Relaxed structures: Ca2YAu3

Films of Ca2YAu3 with (010) faces were cut to different thicknesses. Each has the bulk's composition, and bare surfaces. Indices refer to the conventional cell of the ordered crystal (C2/m). On the cubic axes of the simpler crystal in which Ca and Y aren't told apart, (010) is of the type {110}. The in-plane lattice was held at the bulk's, and all atoms relaxed.

Ca2YAu3 (Cmmm), relaxed in PBEsol (our DFT code):
{"group": "Cmmm", "cell": {"a": 5.022, "b": 15.236, "c": 3.547}, "sites": [["Au", "2c", 0, 0.5, 0.5], ["Au", "4j", 0, 0.1566, 0.5], ["Ca", "4i", 0, 0.3309, 0], ["Y", "2a", 0, 0, 0]]}

Ca2YAu3 (Cmmm), relaxed in r2SCAN+SOC (our DFT code):
{"group": "Cmmm", "cell": {"a": 5.051, "b": 15.354, "c": 3.577}, "sites": [["Au", "2c", 0, 0.5, 0.5], ["Au", "4j", 0, 0.1566, 0.5], ["Ca", "4i", 0, 0.3308, 0], ["Y", "2a", 0, 0, 0]]}

Ca2YAu3 (Cmmm), relaxed in LDA (SIESTA):
{"group": "Cmmm", "cell": {"a": 4.937, "b": 14.977, "c": 3.49}, "sites": [["Au", "2c", 0, 0.5, 0.5], ["Au", "4j", 0, 0.1572, 0.5], ["Ca", "4i", 0, 0.3307, 0], ["Y", "2a", 0, 0, 0]]}

The (010) surface of Ca2YAu3 (Cmmm), 7.6 Å film, relaxed in r2SCAN (our DFT code):
6
Lattice="3.5816 0.0032 0 -0.0046 5.0691 0 0 0 18.1442" pbc="T T F"
Ca 0 0 6.503
Au 1.789 2.536 6.768
Au 1.791 0.002 9.072
Y -0.002 2.535 9.072
Au 1.789 2.536 11.376
Ca 0 0 11.641

The (010) surface of Ca2YAu3 (Cmmm), 7.6 Å film, relaxed in PBEsol (our DFT code):
6
Lattice="3.5471 0.0029 0 -0.0049 5.0221 0 0 0 18.1442" pbc="T T F"
Ca 0 0 6.516
Au 1.771 2.513 6.797
Au 1.774 0.001 9.072
Y -0.002 2.511 9.072
Au 1.771 2.513 11.347
Ca 0 0 11.628

The (010) surface of Ca2YAu3 (Cmmm), 7.6 Å film, relaxed in LDA (SIESTA):
6
Lattice="3.4906 0.0031 0 -0.0044 4.9353 0 0 0 18.1442" pbc="T T F"
Ca 0 0 6.549
Au 1.743 2.469 6.831
Au 1.745 0.002 9.072
Y -0.002 2.468 9.072
Au 1.743 2.469 11.313
Ca 0 0 11.596

The (010) surface of Ca2YAu3 (Cmmm), 15.2 Å film, relaxed in r2SCAN (our DFT code):
12
Lattice="3.5816 0.0032 0 -0.0046 5.0691 0 0 0 25.7506" pbc="T T F"
Ca 0 0 6.449
Au 1.789 2.536 6.755
Au 1.791 0.002 8.985
Y -0.002 2.535 9.059
Au 1.789 2.536 11.481
Ca 0 0 11.617
Ca -0.002 2.535 14.134
Au 1.791 0.002 14.27
Y 0 0 16.692
Au 1.789 2.536 16.766
Au 1.791 0.002 18.995
Ca -0.002 2.535 19.302

The (010) surface of Ca2YAu3 (Cmmm), 15.2 Å film, relaxed in PBEsol (our DFT code):
12
Lattice="3.5471 0.0029 0 -0.0049 5.0221 0 0 0 25.7506" pbc="T T F"
Ca 0 0 6.493
Au 1.771 2.513 6.83
Au 1.774 0.001 9.008
Y -0.002 2.511 9.104
Au 1.771 2.513 11.501
Ca 0 0 11.628
Ca -0.002 2.511 14.122
Au 1.774 0.001 14.25
Y 0 0 16.647
Au 1.771 2.513 16.742
Au 1.774 0.001 18.92
Ca -0.002 2.511 19.257

The (010) surface of Ca2YAu3 (Cmmm), 15.2 Å film, relaxed in LDA (SIESTA):
12
Lattice="3.4906 0.0031 0 -0.0044 4.9353 0 0 0 25.7506" pbc="T T F"
Ca 0 0 6.588
Au 1.743 2.469 6.919
Au 1.745 0.002 9.08
Y -0.002 2.468 9.164
Au 1.743 2.469 11.528
Ca 0 0 11.651
Ca -0.002 2.468 14.1
Au 1.745 0.002 14.223
Y 0 0 16.586
Au 1.743 2.469 16.671
Au 1.745 0.002 18.831
Ca -0.002 2.468 19.162

The (010) surface of Ca2YAu3 (Cmmm), 22.8 Å film, relaxed in r2SCAN (our DFT code):
18
Lattice="3.5816 0.0032 0 -0.0046 5.0691 0 0 0 33.3569" pbc="T T F"
Ca 0 0 6.398
Au 1.789 2.536 6.704
Au 1.791 0.002 8.949
Y -0.002 2.535 9.009
Au 1.789 2.536 11.431
Ca 0 0 11.585
Ca -0.002 2.535 14.091
Au 1.791 0.002 14.262
Y 0 0 16.678
Au 1.789 2.536 16.678
Au 1.791 0.002 19.095
Ca -0.002 2.535 19.266
Ca 0 0 21.772
Au 1.789 2.536 21.926
Y -0.002 2.535 24.348
Au 1.791 0.002 24.408
Au 1.789 2.536 26.653
Ca 0 0 26.959

The (010) surface of Ca2YAu3 (Cmmm), 22.8 Å film, relaxed in PBEsol (our DFT code):
18
Lattice="3.5471 0.0029 0 -0.0049 5.0221 0 0 0 33.3569" pbc="T T F"
Ca 0 0 6.485
Au 1.771 2.513 6.818
Au 1.774 0.001 9.018
Y -0.002 2.511 9.092
Au 1.771 2.513 11.486
Ca 0 0 11.638
Ca -0.002 2.511 14.115
Au 1.774 0.001 14.29
Y 0 0 16.678
Au 1.771 2.513 16.678
Au 1.774 0.001 19.067
Ca -0.002 2.511 19.242
Ca 0 0 21.719
Au 1.771 2.513 21.871
Au 1.774 0.001 24.339
Y -0.002 2.511 24.265
Au 1.771 2.513 26.539
Ca 0 0 26.872

The (010) surface of Ca2YAu3 (Cmmm), 22.8 Å film, relaxed in r2SCAN+SOC (our DFT code):
18
Lattice="3.5758 0.0032 0 -0.0045 5.0534 0 0 0 33.3569" pbc="T T F"
Ca 0 0 6.417
Au 1.786 2.528 6.733
Au 1.788 0.002 8.958
Y -0.002 2.527 9.03
Au 1.786 2.528 11.44
Ca 0 0 11.602
Ca -0.002 2.527 14.094
Au 1.788 0.002 14.273
Y 0 0 16.678
Au 1.786 2.528 16.678
Au 1.788 0.002 19.084
Ca -0.002 2.527 19.263
Ca 0 0 21.755
Au 1.786 2.528 21.917
Y -0.002 2.527 24.327
Au 1.788 0.002 24.399
Au 1.786 2.528 26.623
Ca 0 0 26.94

The (010) surface of Ca2YAu3 (Cmmm), 22.8 Å film, relaxed in LDA (SIESTA):
18
Lattice="3.4906 0.0031 0 -0.0044 4.9353 0 0 0 33.3569" pbc="T T F"
Ca 0 0 6.647
Au 1.743 2.469 6.973
Au 1.745 0.002 9.149
Y -0.002 2.468 9.218
Au 1.743 2.469 11.578
Ca 0 0 11.723
Ca -0.002 2.468 14.154
Au 1.745 0.002 14.318
Y 0 0 16.678
Au 1.743 2.469 16.678
Au 1.745 0.002 19.039
Ca -0.002 2.468 19.203
Ca 0 0 21.634
Au 1.743 2.469 21.779
Y -0.002 2.468 24.139
Au 1.745 0.002 24.208
Au 1.743 2.469 26.384
Ca 0 0 26.71
